Relaxed structures from a DFT study of Si on Te's site in TeO2 (P41212)

They can include metastable forms and reference structures, such as a clean host or a free molecule. Learned potentials proposed many of the starting structures, and made any amorphous part.

A periodic cell (O32SiTe15, charge -2), relaxed in r2SCAN:
48
Lattice="-9.6885 0 0 0 -9.6885 0 -4.8443 -4.8443 7.7035" pbc="T T T"
Si -9.054 -9.542 0.147
O -0.796 -0.451 0.057
O -7.949 -6.081 0.44
O -3.042 -6.016 0.378
O -3.365 -1.232 0.485
O -7.889 -1.066 0.472
O -8.89 -3.624 1.322
O -8.867 -8.461 1.396
O -4.104 -8.408 1.359
O -4.021 -3.674 1.456
Te -7.433 -7.149 1.923
Te -2.546 -7.097 1.851
Te -7.479 -2.218 1.945
Te -2.546 -2.093 1.928
O -6.115 -5.393 2.337
O -10.958 -5.448 2.441
O -6.291 -10.257 2.564
O -11.354 -10.142 2.723
O -8.886 -11.423 3.077
O -3.875 -11.466 3.244
O -3.679 -6.562 3.211
O -8.547 -6.536 3.318
Te -5.003 -9.76 3.849
Te -5.033 -4.861 3.766
Te -9.91 -9.768 3.887
Te -9.853 -4.895 3.857
O -6.592 -3.631 4.241
O -6.591 -8.476 4.432
O -11.346 -8.324 4.425
O -11.465 -3.637 4.401
O -5.436 -6.164 5.066
O -5.383 -10.856 5.324
O -10.41 -10.831 5.323
O -10.356 -5.982 5.314
Te -12.074 -12.25 5.846
Te -11.969 -7.302 5.849
Te -6.98 -7.237 5.812
Te -7.003 -12.246 5.862
O -13.201 -8.972 6.246
O -8.477 -4.14 6.228
O -8.472 -8.791 6.284
O -13.27 -13.731 6.458
O -10.857 -12.693 7.217
O -5.948 -8.033 7.163
O -10.89 -7.844 7.295
Te -9.575 -14.337 7.646
Te -14.355 -9.556 7.626
Te -9.492 -9.484 7.683

A periodic cell (O32SiTe15), relaxed in r2SCAN:
48
Lattice="-9.6885 0 0 0 -9.6885 0 -4.8443 -4.8443 7.7035" pbc="T T T"
Te -4.717 -9.574 0.037
Si -9.148 -9.149 0.001
Te -4.703 -4.702 0.001
O -3.083 -6.054 0.498
O -7.897 -5.915 0.513
O -3.185 -1.199 0.507
O -8.732 -1.023 0.472
O -8.906 -8.284 1.333
O -4.128 -8.461 1.429
O -9.101 -3.582 1.415
O -4.121 -3.625 1.423
Te -7.727 -2.108 1.738
Te -2.539 -7.154 1.923
Te -7.37 -7.066 1.918
Te -2.58 -2.267 1.939
O -6.213 -10.353 2.412
O -6.039 -5.465 2.405
O -11.089 -10.306 2.503
O -10.955 -5.53 2.453
O -3.777 -11.501 3.317
O -8.659 -11.426 3.306
O -3.666 -6.638 3.328
O -8.476 -6.548 3.356
Te -9.883 -9.776 3.841
Te -5.065 -9.909 3.853
Te -9.827 -4.981 3.855
Te -4.934 -5.04 3.859
O -6.657 -8.621 4.388
O -11.482 -8.508 4.377
O -6.582 -3.813 4.398
O -11.391 -3.63 4.35
O -5.463 -6.244 5.199
O -5.511 -11.057 5.294
O -10.31 -10.879 5.297
O -10.376 -6.109 5.256
Te -11.909 -12.212 5.789
Te -11.998 -7.383 5.784
Te -7.112 -7.423 5.765
Te -6.951 -12.572 5.968
O -13.306 -8.973 6.276
O -8.47 -8.962 6.285
O -8.426 -4.258 6.29
O -13.122 -4.062 6.375
O -5.862 -13.579 7.23
O -10.754 -12.735 7.191
O -6.042 -8.025 7.198
O -10.9 -7.927 7.21
Te -14.421 -9.559 7.668

A periodic cell (O32SiTe15, charge -1, atomic moments summing to 0.7 μB), relaxed in r2SCAN:
48
Lattice="-9.6885 0 0 0 -9.6885 0 -4.8443 -4.8443 7.7035" pbc="T T T"
Te -4.693 -9.526 0.004
Te -4.711 -4.643 0.012
Si -9.104 -9.321 0.06
O -3.114 -5.983 0.483
O -7.909 -5.948 0.482
O -3.242 -1.22 0.5
O -8.405 -1.109 0.531
O -8.837 -8.344 1.347
O -4.076 -8.442 1.411
O -9.035 -3.596 1.411
O -4.15 -3.582 1.459
Te -7.385 -7.084 1.907
Te -2.525 -7.105 1.884
Te -7.58 -2.201 1.877
Te -2.596 -2.22 1.953
O -6.238 -10.261 2.405
O -10.948 -5.462 2.435
O -6.05 -5.406 2.401
O -11.081 -10.29 2.515
O -8.668 -11.45 3.332
O -3.8 -11.419 3.312
O -3.632 -6.609 3.29
O -8.508 -6.531 3.319
Te -5.076 -9.789 3.829
Te -9.812 -4.933 3.84
Te -9.876 -9.783 3.865
Te -4.966 -4.973 3.857
O -6.7 -8.564 4.396
O -11.447 -8.452 4.362
O -6.543 -3.745 4.374
O -11.382 -3.609 4.377
O -5.428 -6.288 5.114
O -10.354 -6.069 5.246
O -5.528 -10.923 5.257
O -10.368 -10.827 5.325
Te -11.94 -12.234 5.839
Te -11.989 -7.327 5.759
Te -7.083 -7.333 5.78
Te -6.928 -12.448 5.96
O -13.286 -8.94 6.26
O -8.484 -8.858 6.317
O -8.414 -4.2 6.274
O -13.027 -4.117 6.451
O -10.719 -12.657 7.221
O -6.018 -7.976 7.198
O -10.935 -7.841 7.233
O -5.798 -14.131 7.354
Te -14.398 -9.524 7.653

A periodic cell (O32SiTe15, charge -1, atomic moments summing to 0.7 μB), relaxed in r2SCAN:
48
Lattice="-9.6885 0 0 0 -9.6885 0 -4.8443 -4.8443 7.7035" pbc="T T T"
Te -4.692 -4.712 0.036
Te -4.688 -9.581 0.084
Te -9.555 -4.707 0.052
O -9.256 -1.032 0.294
O -3.041 -6.089 0.506
O -7.855 -5.924 0.523
O -3.123 -1.177 0.547
O -8.903 -8.292 1.281
O -4.056 -3.637 1.43
O -4.115 -8.454 1.471
O -9.071 -3.588 1.48
Te -7.617 -2.079 1.795
Te -7.393 -7.134 1.901
Te -2.513 -7.163 1.96
Te -2.499 -2.261 1.963
O -6.01 -5.519 2.417
O -6.071 -10.383 2.49
O -10.93 -5.528 2.483
O -11.089 -10.323 2.606
O -8.487 -6.594 3.348
O -3.71 -11.538 3.352
O -8.578 -11.419 3.409
O -3.624 -6.637 3.37
Te -4.962 -9.936 3.93
Te -9.823 -9.837 3.908
Te -4.955 -5.057 3.881
Te -9.791 -4.997 3.889
O -6.608 -8.69 4.446
O -6.596 -3.852 4.426
O -11.37 -3.663 4.399
O -11.464 -8.535 4.467
O -5.469 -6.285 5.208
O -5.421 -11.113 5.348
O -10.333 -6.124 5.296
O -10.258 -10.923 5.367
Te -11.944 -12.248 5.822
Te -7.089 -7.463 5.788
Te -11.983 -7.4 5.847
Te -7.023 -12.464 5.882
O -8.492 -8.986 6.284
O -13.316 -8.939 6.34
O -8.453 -4.21 6.329
O -13.224 -4.014 6.331
O -5.955 -13.314 7.237
O -10.832 -12.806 7.256
O -6.102 -8.107 7.251
O -10.876 -7.954 7.275
Si -14.152 -14.007 7.652

A periodic cell (O64SiTe31, charge -2), relaxed in r2SCAN:
96
Lattice="0 9.6885 -7.7035 9.6885 0 -7.7035 -9.6885 0 -7.7035" pbc="T T T"
O -1.62 9.109 -20.379
O 0.997 7.951 -19.878
Te -0.223 9.593 -19.234
Te 4.677 9.591 -19.232
O -1.697 6.04 -18.725
O 4.163 8.443 -17.826
O -0.642 8.483 -17.77
Te -2.272 7.138 -17.314
Te 2.57 7.127 -17.316
O 1.27 5.522 -16.828
O -3.576 5.588 -16.806
O -1.149 6.592 -15.904
O 3.671 6.586 -15.9
Te -4.704 5.007 -15.415
Te 0.143 4.955 -15.43
O 8.881 9.133 -15.331
O -3.073 8.483 -14.951
O 1.685 3.607 -14.944
O -3.122 3.687 -14.902
O 6.276 8.426 -14.87
O 1.735 8.491 -14.943
O -7.872 8.583 -14.921
O 0.79 1.178 -14.033
O 5.608 5.964 -13.969
O -4.175 6.122 -13.997
O 0.695 6.052 -14.008
Te -2.596 2.532 -13.508
Te 2.198 2.501 -13.487
Te -7.446 7.431 -13.478
Te -2.558 7.428 -13.475
Te 2.285 7.386 -13.499
Te 7.133 7.505 -13.495
O -6.122 4.184 -12.977
O -1.335 4.178 -12.964
O 3.456 4.273 -12.979
O 3.547 9.022 -12.98
O -1.28 9.051 -13.023
O -6.185 9.041 -12.902
O 5.816 3.094 -12.232
O -3.714 3.051 -12.087
O 1.048 3.068 -12.103
O 5.869 7.814 -12.096
O 1.148 7.937 -12.139
O -3.701 7.99 -12.095
Te -0.21 4.734 -11.568
Te 4.673 4.721 -11.64
Te 4.704 9.479 -11.57
Te -4.992 4.678 -11.534
Te -0.215 9.577 -11.542
O -6.587 6.034 -11.057
O -1.83 5.983 -11.059
O 3.088 6.075 -11.081
O 3.095 1.192 -11.014
O -1.697 1.267 -10.976
O -0.646 8.242 -10.307
O -5.549 3.565 -10.158
O 4.088 3.653 -10.179
O 9.119 3.581 -10.117
O -0.697 3.651 -10.095
O 4.179 8.407 -10.109
Te -7.22 2.14 -9.572
Te -2.29 2.346 -9.562
Te 2.559 2.364 -9.632
Te 2.54 7.132 -9.643
Te -2.218 7.171 -9.617
Te 7.502 2.207 -9.495
O 1.29 5.482 -9.167
O 6.043 0.635 -9.137
O -3.559 0.686 -9.114
O 1.283 0.708 -9.101
O -3.621 5.534 -9.138
O -8.467 0.698 -8.97
O -1.169 6.408 -8.275
O -5.999 1.691 -8.191
O -1.145 1.784 -8.178
O 3.689 1.864 -8.214
O 3.647 6.591 -8.209
Te -4.693 0.11 -7.728
Te 0.163 0.142 -7.706
Te 4.916 0.158 -7.729
Te -4.685 4.947 -7.714
Te 0.165 4.956 -7.748
Si -9.08 0.068 -7.554
O -3.082 3.596 -7.274
O 1.793 3.66 -7.218
O 0.723 6.11 -6.37
O -4.141 1.177 -6.291
O 0.719 1.245 -6.281
O 5.517 1.257 -6.305
Te -2.59 2.551 -5.767
Te 2.313 2.564 -5.778
O -1.333 4.164 -5.221
O 1.144 3.096 -4.403
Te -0.14 4.694 -3.854
O -1.773 1.104 -3.382
O 3.069 1.065 -3.295

A periodic cell (O64SiTe31), relaxed in r2SCAN:
96
Lattice="0 9.6885 -7.7035 9.6885 0 -7.7035 -9.6885 0 -7.7035" pbc="T T T"
O -1.436 9.099 -20.626
O 0.979 7.944 -19.809
Te 4.593 9.563 -19.335
Te -0.268 9.603 -19.249
O -1.704 5.94 -18.684
O 4.102 8.43 -17.905
O -0.748 8.479 -17.821
Te 2.55 7.134 -17.374
Te -2.294 7.084 -17.314
O -3.59 5.488 -16.809
O 1.245 5.531 -16.838
O 3.678 6.601 -15.957
O -1.166 6.581 -15.89
Te -4.725 4.962 -15.408
Te 0.166 4.989 -15.4
O -3.109 3.658 -14.884
O 1.826 3.791 -14.894
O -3.107 8.516 -14.925
O 1.759 8.526 -14.914
O 6.512 8.488 -14.896
O -8.789 8.66 -14.919
O 0.767 1.432 -14.089
O -4.2 6.095 -14.004
O 0.678 6.133 -13.992
O 5.536 6.098 -13.991
Te -7.773 7.578 -13.664
Te 2.305 2.626 -13.477
Te -2.605 7.391 -13.499
Te 2.32 7.378 -13.532
Te 7.118 7.424 -13.47
Te -2.581 2.571 -13.442
O -1.266 4.149 -12.966
O -6.12 4.17 -12.982
O 3.639 4.214 -12.965
O -1.211 8.94 -12.994
O 3.587 9.009 -12.987
O -6.265 9.087 -13.03
O -3.704 3.116 -12.055
O 1.182 3.173 -12.06
O 1.225 7.891 -12.079
O -3.75 7.982 -12.131
O 6.004 3.047 -12.013
O 5.959 7.867 -12.049
Te -5.01 4.762 -11.576
Te -0.084 9.419 -11.568
Te 4.718 9.525 -11.564
Te -0.162 4.718 -11.548
Te 4.762 4.678 -11.537
O -6.513 1.183 -11.052
O 3.04 1.187 -11.06
O -6.64 6.007 -11.101
O -1.819 5.959 -11.064
O 3.118 5.987 -11.058
O -1.794 1.228 -11.035
O -0.59 8.253 -10.19
O 9.087 3.426 -10.08
O -5.476 3.641 -10.147
O -0.678 3.588 -10.124
O 4.171 3.57 -10.129
O 4.15 8.424 -10.145
Te 2.573 7.108 -9.669
Te -7.059 2.304 -9.633
Te -2.307 2.318 -9.579
Te 2.556 2.297 -9.619
Te -2.262 7.117 -9.641
Te 7.582 1.913 -9.445
O 6.085 0.593 -9.11
O -3.546 0.673 -9.118
O 1.258 0.685 -9.122
O -3.584 5.532 -9.119
O 1.241 5.505 -9.126
O -8.249 0.763 -9.019
O 8.666 0.895 -8.193
O 3.691 1.731 -8.224
O -5.889 1.826 -8.221
O -1.156 1.76 -8.199
O -1.195 6.512 -8.215
O 3.661 6.581 -8.227
Te 0.145 0.143 -7.705
Te 4.943 0.099 -7.665
Te -4.696 0.163 -7.713
Si -9.158 0.525 -7.703
Te 0.101 4.941 -7.745
Te -4.695 4.99 -7.705
O -3.085 3.672 -7.157
O 1.731 3.684 -7.186
O -4.153 1.238 -6.273
O 5.507 1.236 -6.281
O 0.687 1.251 -6.283
O 0.596 6.08 -6.298
Te 2.298 2.553 -5.788
Te -2.553 2.548 -5.737
O -1.26 4.102 -5.205
O 1.186 3.038 -4.348
Te -0.125 4.592 -3.776
O -1.741 0.981 -3.303

A periodic cell (O64SiTe31, charge -1, atomic moments summing to 0.7 μB), relaxed in r2SCAN:
96
Lattice="0 9.6885 -7.7035 9.6885 0 -7.7035 -9.6885 0 -7.7035" pbc="T T T"
O -1.408 9.03 -20.595
O 1.045 7.926 -19.764
Te -0.222 9.569 -19.254
Te 4.627 9.588 -19.297
O -1.724 5.995 -18.709
O 4.122 8.448 -17.879
O -0.705 8.473 -17.8
Te -2.286 7.12 -17.31
Te 2.561 7.131 -17.349
O 1.263 5.519 -16.845
O -3.614 5.553 -16.801
O -1.16 6.575 -15.901
O 3.688 6.596 -15.94
Te -4.738 5.006 -15.4
Te 0.166 4.973 -15.42
O -3.154 3.688 -14.881
O 1.776 3.708 -14.92
O 6.422 8.438 -14.857
O -3.091 8.51 -14.925
O 1.764 8.518 -14.924
O -8.416 8.567 -14.878
O 0.804 1.323 -14.059
O 5.532 6.034 -13.951
O -4.2 6.13 -13.992
O 0.699 6.1 -14.01
Te -2.593 2.562 -13.479
Te 2.268 2.573 -13.48
Te -2.583 7.414 -13.483
Te 2.321 7.381 -13.522
Te 7.097 7.4 -13.451
Te -7.593 7.484 -13.539
O -6.114 4.183 -12.979
O -1.289 4.169 -12.975
O 3.55 4.253 -12.955
O -1.234 8.993 -12.997
O 3.585 9.018 -12.978
O -6.227 9.083 -12.995
O -3.698 3.09 -12.061
O 1.126 3.128 -12.084
O 5.922 3.084 -12.11
O 1.211 7.909 -12.113
O -3.725 7.994 -12.107
O 5.94 7.864 -12.031
Te -4.991 4.738 -11.562
Te -0.179 4.718 -11.557
Te 4.712 4.704 -11.56
Te 4.71 9.533 -11.557
Te -0.133 9.473 -11.544
O -6.604 6.031 -11.089
O -6.535 1.178 -11.044
O -1.766 1.206 -11.043
O 3.061 1.194 -11.044
O -1.837 5.933 -11.028
O 3.105 6.036 -11.039
O -0.582 8.174 -10.272
O 9.061 3.522 -10.124
O -5.491 3.64 -10.141
O -0.675 3.582 -10.133
O 4.132 3.604 -10.134
O 4.146 8.447 -10.123
Te 2.538 7.151 -9.652
Te -7.095 2.253 -9.594
Te -2.289 2.306 -9.6
Te 2.557 2.319 -9.613
Te -2.236 7.144 -9.626
Te 7.604 2.009 -9.417
O 6.08 0.619 -9.091
O -3.533 0.654 -9.121
O 1.272 0.685 -9.112
O -3.578 5.546 -9.092
O 1.25 5.52 -9.127
O -8.215 0.725 -8.968
O -5.86 1.823 -8.219
O -1.145 1.757 -8.21
O 3.684 1.775 -8.207
O -1.169 6.544 -8.197
O 3.62 6.64 -8.192
O 8.717 0.333 -8.073
Te 0.157 0.138 -7.702
Te 4.952 0.113 -7.674
Te -4.687 0.154 -7.72
Te -4.696 4.969 -7.704
Te 0.121 4.97 -7.729
Si -9.127 0.343 -7.649
O -3.09 3.646 -7.214
O 1.747 3.68 -7.203
O -4.131 1.215 -6.277
O 5.516 1.243 -6.271
O 0.697 1.254 -6.283
O 0.65 6.07 -6.283
Te -2.569 2.569 -5.752
Te 2.293 2.567 -5.783
O -1.299 4.162 -5.239
O 1.154 3.082 -4.378
Te -0.142 4.661 -3.826
O -1.717 1.006 -3.292

A periodic cell (O32SiTe15, charge -1, atomic moments summing to 0.7 μB), relaxed in r2SCAN:
48
Lattice="-9.6885 0 0 0 -9.6885 0 -4.8443 -4.8443 7.7035" pbc="T T T"
Te -9.532 -4.685 0.027
Te -4.671 -4.675 0.001
Te -4.678 -9.55 0.061
O -9.271 -0.961 0.282
O -3.013 -6.058 0.49
O -7.823 -5.865 0.498
O -3.107 -1.132 0.523
O -8.91 -8.221 1.236
O -4.109 -8.411 1.442
O -4.04 -3.591 1.387
O -9.051 -3.558 1.46
Te -7.592 -2.096 1.798
Te -7.383 -7.102 1.862
Te -2.486 -7.139 1.938
Te -2.48 -2.227 1.929
O -5.978 -5.507 2.393
O -6.074 -10.355 2.459
O -10.904 -5.504 2.456
O -11.078 -10.294 2.599
O -3.7 -11.511 3.32
O -8.46 -6.556 3.322
O -8.543 -11.391 3.394
O -3.591 -6.597 3.351
Te -4.946 -9.899 3.891
Te -9.801 -9.809 3.889
Te -9.775 -4.978 3.872
Te -4.932 -5.02 3.853
O -6.591 -8.652 4.418
O -11.46 -8.511 4.44
O -6.591 -3.825 4.399
O -11.366 -3.654 4.379
O -5.435 -6.252 5.178
O -5.416 -11.075 5.302
O -10.234 -10.899 5.341
O -10.321 -6.114 5.269
Te -7.023 -12.415 5.836
Te -11.943 -12.224 5.786
Te -11.975 -7.369 5.815
Te -7.06 -7.423 5.762
O -13.313 -8.914 6.306
O -8.47 -8.944 6.254
O -8.451 -4.162 6.306
O -13.238 -3.97 6.289
O -5.949 -13.228 7.201
O -10.849 -12.79 7.231
O -6.086 -8.089 7.224
O -10.874 -7.939 7.246
Si -14.162 -13.953 7.619

A periodic cell (O32SiTe15), relaxed in HSE06:
48
Lattice="-9.6885 0 0 0 -9.6885 0 -4.8443 -4.8443 7.7035" pbc="T T T"
Te -4.698 -9.56 0.041
Si -9.149 -9.151 0.001
Te -4.689 -4.688 0.001
O -3.099 -6.044 0.506
O -7.903 -5.901 0.518
O -3.198 -1.201 0.508
O -8.744 -1.011 0.48
O -8.905 -8.267 1.321
O -4.107 -8.46 1.424
O -9.093 -3.572 1.408
O -4.117 -3.619 1.417
Te -7.751 -2.087 1.738
Te -2.556 -7.129 1.927
Te -7.388 -7.049 1.913
Te -2.6 -2.256 1.939
O -6.218 -10.365 2.418
O -6.041 -5.473 2.411
O -11.096 -10.319 2.51
O -10.952 -5.537 2.453
O -3.782 -11.493 3.313
O -8.663 -11.42 3.298
O -3.663 -6.621 3.33
O -8.484 -6.539 3.343
Te -9.902 -9.795 3.844
Te -5.083 -9.926 3.853
Te -4.952 -5.057 3.86
Te -9.837 -4.992 3.853
O -6.65 -8.625 4.394
O -11.467 -8.505 4.373
O -6.577 -3.817 4.407
O -11.383 -3.639 4.363
O -5.476 -6.251 5.194
O -5.522 -11.062 5.287
O -10.318 -10.883 5.293
O -10.383 -6.106 5.253
Te -11.892 -12.231 5.794
Te -11.976 -7.399 5.776
Te -7.101 -7.442 5.767
Te -6.93 -12.596 5.969
O -13.304 -8.953 6.28
O -8.464 -8.959 6.29
O -8.415 -4.25 6.297
O -13.105 -4.061 6.388
O -5.852 -13.591 7.224
O -10.74 -12.743 7.187
O -6.045 -8.04 7.198
O -10.891 -7.942 7.198
Te -14.406 -9.541 7.663

A periodic cell (O32SiTe15, charge -1, net moment 1 μB), relaxed in HSE06:
48
Lattice="-9.6885 0 0 0 -9.6885 0 -4.8443 -4.8443 7.7035" pbc="T T T"
Te -4.678 -9.513 0.007
Te -4.696 -4.639 0.017
Si -9.107 -9.306 0.051
O -3.123 -5.982 0.483
O -7.926 -5.946 0.488
O -3.249 -1.214 0.512
O -8.401 -1.085 0.513
O -8.844 -8.338 1.343
O -4.067 -8.437 1.409
O -9.027 -3.577 1.397
O -4.136 -3.592 1.458
Te -7.409 -7.076 1.902
Te -2.539 -7.088 1.883
Te -7.601 -2.157 1.86
Te -2.611 -2.206 1.959
O -6.237 -10.28 2.412
O -10.942 -5.474 2.438
O -6.051 -5.423 2.399
O -11.094 -10.303 2.531
O -8.668 -11.422 3.308
O -3.801 -11.413 3.314
O -3.63 -6.59 3.285
O -8.51 -6.524 3.314
Te -5.092 -9.811 3.836
Te -9.828 -4.947 3.844
Te -9.887 -9.792 3.86
Te -4.983 -4.992 3.854
O -6.694 -8.58 4.407
O -11.431 -8.448 4.374
O -6.53 -3.759 4.389
O -11.37 -3.611 4.386
O -5.45 -6.299 5.103
O -10.368 -6.064 5.248
O -5.525 -10.935 5.256
O -10.36 -10.832 5.314
Te -11.924 -12.242 5.838
Te -7.072 -7.354 5.779
Te -11.972 -7.343 5.768
Te -6.909 -12.472 5.968
O -13.284 -8.929 6.265
O -8.481 -8.856 6.328
O -8.406 -4.202 6.287
O -13.038 -4.088 6.446
O -10.718 -12.671 7.215
O -6.014 -7.986 7.193
O -10.927 -7.863 7.23
O -5.788 -14.129 7.346
Te -14.384 -9.506 7.655

A periodic cell (O32SiTe15, charge -2), relaxed in HSE06:
48
Lattice="-9.6885 0 0 0 -9.6885 0 -4.8443 -4.8443 7.7035" pbc="T T T"
O -0.771 -0.427 0.049
Si -9.042 -9.532 0.147
O -3.066 -6.003 0.401
O -7.966 -6.061 0.455
O -3.349 -1.206 0.499
O -7.878 -1.054 0.473
O -8.9 -3.596 1.305
O -8.846 -8.446 1.386
O -4.099 -8.399 1.359
O -4.029 -3.641 1.441
Te -7.447 -7.13 1.916
Te -2.56 -7.085 1.856
Te -7.491 -2.204 1.935
Te -2.555 -2.078 1.935
O -10.949 -5.459 2.438
O -6.104 -5.397 2.351
O -6.277 -10.28 2.555
O -11.336 -10.15 2.712
O -8.87 -11.407 3.079
O -3.662 -6.553 3.22
O -3.864 -11.453 3.253
O -8.544 -6.523 3.31
Te -5.05 -4.872 3.781
Te -9.921 -9.781 3.894
Te -5.022 -9.783 3.852
Te -9.866 -4.914 3.855
O -6.574 -3.653 4.275
O -6.598 -8.498 4.424
O -11.353 -8.347 4.432
O -11.453 -3.646 4.411
O -5.451 -6.184 5.058
O -5.403 -10.868 5.317
O -10.415 -10.845 5.311
O -10.37 -6 5.296
Te -11.962 -7.316 5.84
Te -6.98 -7.266 5.793
Te -12.06 -12.276 5.851
Te -7.013 -12.254 5.859
O -13.218 -8.956 6.246
O -8.478 -4.133 6.241
O -8.472 -8.797 6.292
O -13.258 -13.735 6.454
O -5.96 -8.038 7.149
O -10.854 -12.703 7.219
O -10.899 -7.858 7.279
Te -14.353 -9.533 7.624
Te -9.56 -14.327 7.657
Te -9.481 -9.472 7.691

A periodic cell (O32SiTe15), relaxed in DD-RSH-CAM:
48
Lattice="-9.6885 0 0 0 -9.6885 0 -4.8443 -4.8443 7.7035" pbc="T T T"
Te -4.67 -9.53 0.045
Si -9.118 -9.123 0.001
Te -4.678 -4.674 0.002
O -3.216 -1.175 0.541
O -8.771 -0.951 0.521
O -3.123 -5.986 0.556
O -7.896 -5.837 0.56
O -8.901 -8.199 1.284
O -4.086 -8.425 1.397
O -4.137 -3.585 1.389
O -9.103 -3.529 1.372
Te -7.784 -2.062 1.717
Te -2.576 -7.09 1.927
Te -7.415 -7.017 1.91
Te -2.648 -2.247 1.941
O -6.256 -10.389 2.445
O -11.152 -10.342 2.536
O -10.975 -5.538 2.481
O -6.061 -5.482 2.452
O -8.703 -11.405 3.246
O -3.826 -11.495 3.29
O -3.675 -6.608 3.318
O -8.513 -6.52 3.315
Te -9.942 -9.819 3.822
Te -5.12 -9.963 3.853
Te -4.976 -5.097 3.881
Te -9.854 -5.008 3.853
O -6.653 -8.67 4.417
O -11.453 -8.517 4.386
O -11.364 -3.667 4.39
O -6.561 -3.858 4.459
O -5.499 -6.308 5.167
O -10.384 -6.129 5.224
O -5.546 -11.1 5.26
O -10.327 -10.903 5.252
Te -11.86 -12.258 5.796
Te -7.093 -7.491 5.764
Te -11.937 -7.419 5.777
Te -6.903 -12.631 5.992
O -8.433 -8.978 6.318
O -13.271 -8.93 6.309
O -8.372 -4.259 6.333
O -13.037 -4.059 6.424
O -10.677 -12.736 7.144
O -5.79 -13.622 7.181
O -6.02 -8.059 7.165
O -10.835 -7.963 7.15
Te -14.377 -9.513 7.66

A periodic cell (O32SiTe15, charge -1, net moment 1 μB), relaxed in DD-RSH-CAM:
48
Lattice="-9.6885 0 0 0 -9.6885 0 -4.8443 -4.8443 7.7035" pbc="T T T"
Te -4.653 -9.487 0.016
Si -9.066 -9.287 0.04
Te -4.687 -4.617 0.019
O -7.926 -5.902 0.523
O -3.149 -5.931 0.529
O -3.252 -1.174 0.545
O -8.389 -1.048 0.537
O -8.831 -8.299 1.305
O -4.056 -8.399 1.385
O -4.155 -3.553 1.432
O -9.032 -3.542 1.361
Te -7.432 -7.051 1.898
Te -2.564 -7.054 1.883
Te -7.628 -2.138 1.86
Te -2.651 -2.19 1.962
O -6.277 -10.303 2.441
O -6.068 -5.43 2.442
O -10.964 -5.479 2.463
O -11.14 -10.32 2.553
O -8.711 -11.405 3.267
O -3.84 -11.402 3.289
O -3.644 -6.577 3.272
O -8.536 -6.514 3.284
Te -9.92 -9.808 3.842
Te -5.134 -9.844 3.839
Te -9.847 -4.969 3.843
Te -5.001 -5.027 3.876
O -6.699 -8.619 4.43
O -11.425 -8.47 4.392
O -11.345 -3.636 4.408
O -6.503 -3.806 4.458
O -5.475 -6.349 5.076
O -5.548 -10.966 5.236
O -10.376 -6.089 5.218
O -10.366 -10.851 5.274
Te -11.886 -12.267 5.834
Te -11.952 -7.364 5.762
Te -7.063 -7.394 5.773
Te -6.885 -12.504 5.993
O -13.259 -8.916 6.29
O -8.369 -4.206 6.326
O -8.461 -8.859 6.356
O -12.977 -4.08 6.468
O -10.668 -12.672 7.175
O -5.993 -8.003 7.157
O -10.895 -7.874 7.189
O -5.722 -14.139 7.3
Te -14.366 -9.484 7.652

A periodic cell (O32SiTe15, charge -2), relaxed in DD-RSH-CAM:
48
Lattice="-9.6885 0 0 0 -9.6885 0 -4.8443 -4.8443 7.7035" pbc="T T T"
O -0.717 -0.415 0.035
Si -8.994 -9.524 0.145
O -3.097 -5.946 0.448
O -7.959 -6.025 0.481
O -3.335 -1.146 0.528
O -7.858 -1.043 0.495
O -4.096 -8.355 1.331
O -8.891 -3.566 1.279
O -8.804 -8.423 1.351
O -4.059 -3.586 1.415
Te -7.463 -7.109 1.908
Te -2.58 -7.057 1.85
Te -7.527 -2.177 1.939
Te -2.599 -2.064 1.937
O -6.116 -5.398 2.399
O -10.972 -5.468 2.458
O -6.31 -10.306 2.589
O -11.355 -10.173 2.703
O -8.902 -11.383 3.046
O -3.891 -11.428 3.236
O -3.675 -6.537 3.205
O -8.571 -6.516 3.273
Te -5.064 -4.903 3.814
Te -9.957 -9.797 3.87
Te -5.062 -9.808 3.862
Te -9.885 -4.948 3.854
O -6.555 -3.7 4.337
O -6.603 -8.529 4.445
O -11.362 -8.384 4.446
O -11.429 -3.679 4.436
O -5.469 -6.23 5.045
O -10.436 -10.867 5.263
O -5.427 -10.891 5.304
O -10.381 -6.042 5.261
Te -12.029 -12.308 5.847
Te -11.947 -7.338 5.83
Te -6.968 -7.305 5.793
Te -7.011 -12.274 5.86
O -13.196 -8.956 6.265
O -8.449 -8.796 6.324
O -8.471 -4.128 6.258
O -13.192 -13.75 6.47
O -5.928 -8.049 7.119
O -10.82 -12.7 7.192
O -10.879 -7.863 7.242
Te -14.323 -9.509 7.625
Te -9.538 -14.296 7.663
Te -9.475 -9.444 7.696

A periodic cell (O32SiTe15), relaxed in r2SCAN:
48
Lattice="-9.6885 0 0 0 -9.6885 0 -4.8443 -4.8443 7.7035" pbc="T T T"
Te -4.712 -9.568 0.039
Si -9.154 -9.159 0.001
Te -4.706 -4.703 0.001
O -3.086 -6.038 0.513
O -7.872 -5.882 0.521
O -3.19 -1.202 0.496
O -8.783 -1.013 0.515
O -8.932 -8.233 1.306
O -4.116 -8.465 1.43
O -9.108 -3.58 1.425
O -4.134 -3.61 1.418
Te -7.74 -2.11 1.75
Te -7.38 -7.067 1.913
Te -2.538 -7.145 1.929
Te -2.593 -2.271 1.933
O -6.216 -10.358 2.411
O -10.951 -5.525 2.449
O -6.027 -5.477 2.401
O -11.096 -10.305 2.502
O -3.783 -11.5 3.317
O -8.656 -11.438 3.325
O -3.656 -6.638 3.342
O -8.478 -6.544 3.356
Te -9.896 -9.785 3.845
Te -5.065 -9.907 3.852
Te -4.941 -5.05 3.859
Te -9.821 -4.973 3.852
O -11.389 -3.63 4.348
O -6.658 -8.626 4.388
O -11.481 -8.496 4.362
O -6.595 -3.811 4.38
O -5.461 -6.251 5.201
O -5.517 -11.059 5.292
O -10.323 -10.869 5.305
O -10.371 -6.102 5.256
Te -11.911 -12.222 5.794
Te -11.988 -7.379 5.775
Te -7.115 -7.436 5.774
Te -6.952 -12.589 5.959
O -13.308 -8.959 6.275
O -8.456 -8.976 6.288
O -8.423 -4.266 6.28
O -13.072 -4.09 6.402
O -5.853 -13.635 7.188
O -10.722 -12.715 7.183
O -6.046 -8.034 7.21
O -10.884 -7.924 7.194
Te -14.412 -9.556 7.666
